HfTi3C2N2 (P4/mmm)

The starting structure is that of TiN (Fm-3m), with 1/2 of the N replaced by C and 1/4 of the Ti replaced by Hf in one ordered arrangement.

How was it computed?
We optimised the atoms and lattice with plane-wave r2SCAN in our DFT code, keeping the symmetry. For comparison we relaxed it with PBEsol (our DFT code).

Computing times, on virtual CPUs of a shared AMD EPYC server
Method | k-points | One run
r2SCAN (our DFT code) | 9×9×9 | 33 s on 1 CPU
r2SCAN (VASP) | 9×9×9 | not given
PBEsol (our DFT code) | 9×9×9 | 26 s on 1 CPU
MN15-L (VASP) | 9×9×9 | not given
SCAN (GPAW) | 9×9×9 | not given
HSE06 (our DFT code) | 7×7×7 | 40 s on 4 CPUs
One run is the wall time to compute the 8-atom cell from scratch, at fixed geometry with those k-points, plus any analysis of its bands, orbitals and charges, which differs between methods.

The formation energy's elemental references include diamond-cubic C. The resistivity is only the part that phonons cause in a perfect, ordered crystal, by the Boltzmann equation with harmonic phonons and no thermal expansion. In tests, half of 74 compounds measured 1.1 to 2 times r2SCAN's value, or 1.2 to 2.1 times PBEsol's, in part from their defects. A quarter measured more, carbides often several times as much, and a few about a third less than was computed. Spin-orbit coupling is left out, and can matter with Hf: in tests with Ta, W, Re, Ir and Pt, leaving it out put the resistivity 4 to 36% low. The mean over directions is the inverse of the mean conductivity, and is near a polycrystal's value.

Where are the atoms?
The crystal is tetragonal (P4/mmm). Its primitive cell in POSCAR format:
HfTi3C2N2
1.0
4.3835 0 0
0 4.3835 0
0 0 4.3489
C N Ti Hf
2 2 3 1
Direct
0.5 0 0.5
0 0.5 0.5
0 0 0
0.5 0.5 0
0 0.5 0
0 0 0.5
0.5 0 0
0.5 0.5 0.5

What does the calculation predict?
Property | r2SCAN | PBEsol
Formation energy (eV/atom) | −1.491 | −1.411
Volume per atom (Å³) | 10.45 | 10.23
Resistivity from phonons at 300 K (mean over directions), in μΩ cm | n/a | 19.8
Bulk modulus (GPa) | n/a | 274

It has no band gap in r2SCAN, and the states at the Fermi level are mainly Ti d. It has none in HSE06 either.

What is known of its stability?
At 0 K, PBEsol finds no imaginary vibration in a supercell of 216 atoms.